Relaxed structures: Na2AgCuO4

In Na2AgCuO4, one O atom in 12 (site 2 of 2) was replaced by N, P or As. All runs used one cell of 24 atoms, in which the atoms and the lattice relaxed.

Na2AgCuO4 (P-1), relaxed in PBE (VASP):
{"group": "P-1", "cell": {"a": 3.645, "b": 5.478, "c": 5.573, "alpha": 100.59, "beta": 98.23, "gamma": 103.58}, "sites": [["Ag", "1a", 0, 0, 0], ["Cu", "1e", 0.5, 0.5, 0], ["Na", "1f", 0.5, 0, 0.5], ["Na", "1g", 0, 0.5, 0.5], ["O", "2i", 0.1587, 0.2244, 0.7621], ["O", "2i", 0.3883, 0.3055, 0.2348]]}

N substituting for O (site 2 of 2) in Na2AgCuO4 (P-1), 1 in 12, spin-polarized, relaxed in PBE (VASP):
24
Lattice="-1.5912 -4.0824 -5.397 -4.3638 -1.3108 5.4327 -4.9469 5.3035 0.0582" pbc="T T T"
Na -2.603 -2.038 -2.736
Na -5.029 0.552 -2.729
Na -6.251 -2.084 -2.642
O -5.493 -3.89 -1.251
O -3.211 1.475 -1.266
O -8.118 -1.4 -1.202
O -4.472 -1.38 -1.243
O -0.862 -1.325 -1.24
N -6.882 1.492 -1.098
Cu -4.779 -2.718 0.022
Ag -3.641 -0.033 0.013
Ag -10.894 -0.084 0.098
Ag -7.271 -0.059 0.083
Cu -6.114 2.651 0.112
O -7.693 -1.621 1.327
O -4.079 -1.54 1.295
O -10.031 1.248 1.345
O -2.806 1.301 1.268
O -6.431 1.29 1.35
O -5.355 3.841 1.379
Na -2.208 -0.684 2.678
Na -5.81 -0.686 2.754
Na -8.311 1.972 2.799
Cu -6.843 1.332 5.443
